Relaxed structures: Bi2O3

Films of Bi2O3 with (0001) faces were cut to different thicknesses. Each has the bulk's composition, and bare surfaces. The in-plane lattice was held at the bulk's, and all atoms relaxed.

The (0001) surface of Bi2O3 (R-3c), 4.6 Å film, relaxed in PBEsol (Quantum ESPRESSO):
10
Lattice="6.3028 0 0 -3.1514 5.4584 0 0 0 16.6814" pbc="T T F"
Bi 0 3.639 6.405
O 1.167 2.033 7.202
O -1.974 3.431 7.202
O 0.807 5.453 7.202
Bi 3.151 1.819 8.281
Bi 0 0 8.4
O -0.807 1.825 9.479
O 1.974 3.847 9.479
O -1.167 5.245 9.479
Bi 0 3.639 10.276

The (0001) surface of Bi2O3 (R-3c), 6.9 Å film, relaxed in PBEsol (Quantum ESPRESSO):
15
Lattice="6.3028 0 0 -3.1514 5.4584 0 0 0 18.9738" pbc="T T F"
Bi 0 3.639 6.497
O 1.228 2.19 7.413
O -1.869 3.3 7.413
O 0.641 5.427 7.413
Bi 0 0 7.922
Bi 3.151 1.819 8.636
O 1.591 0 9.487
O -0.795 1.378 9.487
O 2.356 4.081 9.487
Bi 0 3.639 10.337
Bi 0 0 11.052
O 3.792 0.032 11.561
O 1.283 2.158 11.561
O 4.379 3.269 11.561
Bi 3.151 1.819 12.477

The (0001) surface of Bi2O3 (R-3c), 9.2 Å film, relaxed in PBEsol (Quantum ESPRESSO):
20
Lattice="6.3028 0 0 -3.1514 5.4584 0 0 0 21.2663" pbc="T T F"
Bi 0 3.639 6.418
O 1.149 2.208 7.432
O -1.814 3.359 7.432
O 0.665 5.349 7.432
Bi 0 0 8.05
Bi 3.151 1.819 8.583
O 1.607 0.184 9.595
O 5.34 1.299 9.595
O 2.508 3.975 9.595
Bi 0 3.639 10.03
Bi 0 0 11.236
O 0.963 2.34 11.672
O -1.607 3.455 11.672
O 0.644 5.122 11.672
Bi 3.151 1.819 12.683
Bi 0 3.639 13.216
O 1.814 0.28 13.834
O 5.154 1.431 13.834
O 2.487 3.748 13.834
Bi 0 0 14.849
